Relaxed structures: HfRhAs

Films of HfRhAs with (10-10) faces were cut to different thicknesses. Each has the bulk's composition, and bare surfaces. Indices refer to the conventional cell of the ordered crystal (P-62m). The in-plane lattice was held at the bulk's, and all atoms relaxed.

HfRhAs (P-62m), relaxed in PBEsol:
{"group": "P-62m", "cell": {"a": 6.604, "c": 3.804}, "sites": [["As", "1a", 0, 0, 0], ["As", "2d", "1/3", "2/3", 0.5], ["Hf", "3f", 0, 0.5898, 0], ["Rh", "3g", 0, 0.2584, 0.5]]}

HfRhAs (P-62m), relaxed in r2SCAN+D3(BJ)-ATM:
{"group": "P-62m", "cell": {"a": 6.646, "c": 3.8}, "sites": [["As", "1a", 0, 0, 0], ["As", "2d", "1/3", "2/3", 0.5], ["Hf", "3f", 0, 0.5913, 0], ["Rh", "3g", 0, 0.2619, 0.5]]}

The (10-10) surface of HfRhAs (P-62m), 5.7 Å film, relaxed in r2SCAN:
9
Lattice="3.8083 0 0 0 6.6669 0 0 0 17.6927" pbc="T T F"
Hf 0 4.638 6.731
As 1.904 0.075 6.823
Rh 1.904 2.725 7.292
Hf 0 0.428 8.846
As 0 3.018 8.846
Rh 1.904 5.011 8.846
Rh 1.904 2.725 10.401
As 1.904 0.075 10.87
Hf 0 4.638 10.962

The (10-10) surface of HfRhAs (P-62m), 5.7 Å film, relaxed in PBEsol:
9
Lattice="3.8038 0 0 0 6.6042 0 0 0 17.6927" pbc="T T F"
Hf 0 4.604 6.736
As 1.902 0.083 6.829
Rh 1.902 2.662 7.336
Hf 0 0.431 8.846
As 0 3.014 8.846
Rh 1.902 4.971 8.846
Rh 1.902 2.662 10.357
As 1.902 0.083 10.864
Hf 0 4.604 10.957

The (10-10) surface of HfRhAs (P-62m), 5.7 Å film, relaxed in r2SCAN+D3(BJ)-ATM:
9
Lattice="3.7995 0 0 0 6.6468 0 0 0 17.6927" pbc="T T F"
Hf 0 4.625 6.723
As 1.9 0.077 6.825
Rh 1.9 2.71 7.292
Hf 0 0.43 8.846
As 0 3.017 8.846
Rh 1.9 4.994 8.846
Rh 1.9 2.71 10.4
As 1.9 0.077 10.868
Hf 0 4.625 10.969

The (10-10) surface of HfRhAs (P-62m), 11.4 Å film, relaxed in r2SCAN:
18
Lattice="3.8083 0 0 0 6.6669 0 0 0 23.4132" pbc="T T F"
As 1.904 0.056 6.748
Hf 0 4.621 6.681
Rh 1.904 2.751 7.258
Hf 0 0.528 8.698
Rh 1.904 4.992 8.776
As 0 3.166 8.915
Rh 1.904 2.514 10.458
As 1.904 0.022 10.631
Hf 0 4.686 11.203
Hf 0 1.352 12.211
As 1.904 3.356 12.782
Rh 1.904 5.847 12.955
As 0 6.499 14.498
Rh 1.904 1.658 14.637
Hf 0 3.861 14.715
Rh 1.904 6.084 16.155
Hf 0 1.288 16.732
As 1.904 3.389 16.665

The (10-10) surface of HfRhAs (P-62m), 11.4 Å film, relaxed in PBEsol:
18
Lattice="3.8038 0 0 0 6.6042 0 0 0 23.4132" pbc="T T F"
Hf 0 4.621 6.735
As 1.902 0.06 6.758
Rh 1.902 2.583 7.476
Hf 0 0.544 8.728
Rh 1.902 4.98 8.762
As 0 3.193 8.953
Rh 1.902 2.475 10.419
As 1.902 0.002 10.66
Hf 0 4.658 11.22
Hf 0 1.356 12.193
As 1.902 3.305 12.753
Rh 1.902 5.777 12.994
As 0 6.495 14.461
Rh 1.902 1.678 14.651
Hf 0 3.846 14.685
Rh 1.902 5.885 15.937
Hf 0 1.319 16.678
As 1.902 3.362 16.655

The (10-10) surface of HfRhAs (P-62m), 11.4 Å film, relaxed in r2SCAN+D3(BJ)-ATM:
18
Lattice="3.7995 0 0 0 6.6468 0 0 0 23.4132" pbc="T T F"
Hf 0 4.608 6.688
As 1.9 0.057 6.756
Rh 1.9 2.726 7.286
Hf 0 0.528 8.709
Rh 1.9 4.981 8.783
As 0 3.162 8.923
Rh 1.9 2.505 10.454
As 1.9 0.022 10.638
Hf 0 4.675 11.205
Hf 0 1.352 12.208
As 1.9 3.345 12.775
Rh 1.9 5.828 12.959
As 0 6.486 14.49
Rh 1.9 1.658 14.63
Hf 0 3.851 14.704
Rh 1.9 6.049 16.127
Hf 0 1.285 16.725
As 1.9 3.38 16.657

The (10-10) surface of HfRhAs (P-62m), 17.2 Å film, relaxed in r2SCAN:
27
Lattice="3.8083 0 0 0 6.6669 0 0 0 29.1336" pbc="T T F"
Hf 0 4.637 6.639
As 1.904 0.067 6.691
Rh 1.904 2.744 7.274
Hf 0 0.547 8.655
Rh 1.904 5.028 8.706
As 0 3.197 8.876
Rh 1.904 2.502 10.352
As 1.904 0.033 10.595
Hf 0 4.704 11.169
Hf 0 1.328 12.212
As 1.904 3.317 12.681
Rh 1.904 5.818 12.911
Rh 1.904 1.664 14.567
Hf 0 3.912 14.567
As 0 6.588 14.567
Rh 1.904 5.818 16.223
As 1.904 3.317 16.453
Hf 0 1.328 16.921
Hf 0 4.704 17.964
As 1.904 0.033 18.538
Rh 1.904 2.502 18.781
As 0 3.197 20.257
Rh 1.904 5.028 20.428
Hf 0 0.547 20.478
Rh 1.904 2.744 21.86
As 1.904 0.067 22.442
Hf 0 4.637 22.495

The (10-10) surface of HfRhAs (P-62m), 17.2 Å film, relaxed in PBEsol:
27
Lattice="3.8038 0 0 0 6.6042 0 0 0 29.1336" pbc="T T F"
As 1.902 0.075 6.731
Hf 0 4.628 6.713
Rh 1.902 2.593 7.468
Hf 0 0.56 8.716
Rh 1.902 5.007 8.723
As 0 3.221 8.942
Rh 1.902 2.46 10.375
As 1.902 0.006 10.655
Hf 0 4.673 11.217
Hf 0 1.32 12.223
As 1.902 3.289 12.691
Rh 1.902 5.772 12.993
Rh 1.902 1.639 14.567
Hf 0 3.865 14.567
As 0 6.54 14.567
Rh 1.902 5.772 16.141
As 1.902 3.289 16.443
Hf 0 1.32 16.911
Hf 0 4.673 17.917
As 1.902 0.006 18.478
Rh 1.902 2.46 18.758
As 0 3.221 20.192
Hf 0 0.56 20.418
Rh 1.902 5.007 20.411
Rh 1.902 2.593 21.665
As 1.902 0.075 22.402
Hf 0 4.628 22.42

The (10-10) surface of HfRhAs (P-62m), 17.2 Å film, relaxed in r2SCAN+D3(BJ)-ATM:
27
Lattice="3.7995 0 0 0 6.6468 0 0 0 29.1336" pbc="T T F"
As 1.9 0.069 6.711
Hf 0 4.62 6.65
Rh 1.9 2.727 7.293
Hf 0 0.544 8.677
Rh 1.9 5.013 8.726
As 0 3.189 8.89
Rh 1.9 2.495 10.361
As 1.9 0.032 10.613
Hf 0 4.691 11.18
Hf 0 1.327 12.218
As 1.9 3.308 12.685
Rh 1.9 5.8 12.925
Rh 1.9 1.66 14.567
Hf 0 3.9 14.567
As 0 6.571 14.567
Rh 1.9 5.8 16.208
As 1.9 3.308 16.448
Hf 0 1.327 16.915
Hf 0 4.691 17.954
As 1.9 0.032 18.521
Rh 1.9 2.495 18.773
As 0 3.189 20.243
Rh 1.9 5.013 20.408
Hf 0 0.544 20.457
Rh 1.9 2.727 21.841
As 1.9 0.069 22.423
Hf 0 4.62 22.483

The (10-10) surface of HfRhAs (P-62m), 22.9 Å film, relaxed in r2SCAN:
36
Lattice="3.8083 0 0 0 6.6669 0 0 0 34.8541" pbc="T T F"
As 1.904 0.067 6.628
Hf 0 4.634 6.581
Rh 1.904 2.742 7.211
Hf 0 0.552 8.587
Rh 1.904 5.026 8.642
As 0 3.2 8.822
Rh 1.904 2.517 10.313
As 1.904 0.041 10.522
Hf 0 4.714 11.114
Hf 0 1.334 12.151
As 1.904 3.336 12.639
Rh 1.904 5.856 12.837
Rh 1.904 1.639 14.498
Hf 0 3.911 14.516
As 0 6.582 14.513
Rh 1.904 5.841 16.156
As 1.904 3.341 16.389
Hf 0 1.337 16.887
Hf 0 4.67 17.967
As 1.904 0.007 18.465
Rh 1.904 2.508 18.698
Hf 0 0.577 20.338
As 0 3.249 20.341
Rh 1.904 4.972 20.356
Rh 1.904 2.522 22.017
As 1.904 0.002 22.215
Hf 0 4.668 22.703
Hf 0 1.38 23.74
As 1.904 3.375 24.332
Rh 1.904 5.85 24.541
As 0 6.533 26.032
Rh 1.904 1.693 26.212
Hf 0 3.886 26.267
Rh 1.904 6.075 27.643
As 1.904 3.4 28.226
Hf 0 1.301 28.273

The (10-10) surface of HfRhAs (P-62m), 22.9 Å film, relaxed in PBEsol:
36
Lattice="3.8038 0 0 0 6.6042 0 0 0 34.8541" pbc="T T F"
As 1.902 0.082 6.72
Hf 0 4.634 6.704
Rh 1.902 2.599 7.46
Hf 0 0.565 8.707
Rh 1.902 5.013 8.712
As 0 3.226 8.932
Rh 1.902 2.467 10.365
As 1.902 0.013 10.645
Hf 0 4.679 11.206
Hf 0 1.328 12.214
As 1.902 3.299 12.683
Rh 1.902 5.784 12.984
Rh 1.902 1.644 14.545
Hf 0 3.871 14.563
As 0 6.553 14.558
Rh 1.902 5.757 16.092
As 1.902 3.292 16.443
Hf 0 1.331 16.911
Hf 0 4.633 17.944
As 1.902 6.594 18.411
Rh 1.902 2.455 18.762
Hf 0 0.569 20.291
As 0 3.251 20.296
Rh 1.902 4.946 20.309
Rh 1.902 2.482 21.871
As 1.902 6.601 22.171
Hf 0 4.63 22.64
Hf 0 1.377 23.648
As 1.902 3.315 24.209
Rh 1.902 5.769 24.489
As 0 6.528 25.922
Rh 1.902 1.711 26.143
Hf 0 3.867 26.147
Rh 1.902 5.902 27.394
As 1.902 3.384 28.134
Hf 0 1.332 28.15

The (10-10) surface of HfRhAs (P-62m), 22.9 Å film, relaxed in r2SCAN+D3(BJ)-ATM:
36
Lattice="3.7995 0 0 0 6.6468 0 0 0 34.8541" pbc="T T F"
Hf 0 4.619 6.604
As 1.9 0.068 6.662
Rh 1.9 2.726 7.242
Hf 0 0.549 8.624
Rh 1.9 5.01 8.677
As 0 3.192 8.847
Rh 1.9 2.51 10.33
As 1.9 0.042 10.554
Hf 0 4.7 11.136
Hf 0 1.332 12.17
As 1.9 3.324 12.654
Rh 1.9 5.832 12.864
Rh 1.9 1.638 14.512
Hf 0 3.9 14.527
As 0 6.567 14.523
Rh 1.9 5.821 16.15
As 1.9 3.33 16.398
Hf 0 1.335 16.89
Hf 0 4.658 17.964
As 1.9 0.007 18.456
Rh 1.9 2.497 18.704
Hf 0 0.577 20.327
As 0 3.244 20.331
Rh 1.9 4.962 20.342
Rh 1.9 2.509 21.99
As 1.9 0.001 22.2
Hf 0 4.656 22.684
Hf 0 1.377 23.718
As 1.9 3.365 24.3
Rh 1.9 5.833 24.524
As 0 6.516 26.007
Rh 1.9 1.687 26.177
Hf 0 3.872 26.23
Rh 1.9 6.05 27.612
Hf 0 1.295 28.25
As 1.9 3.392 28.192
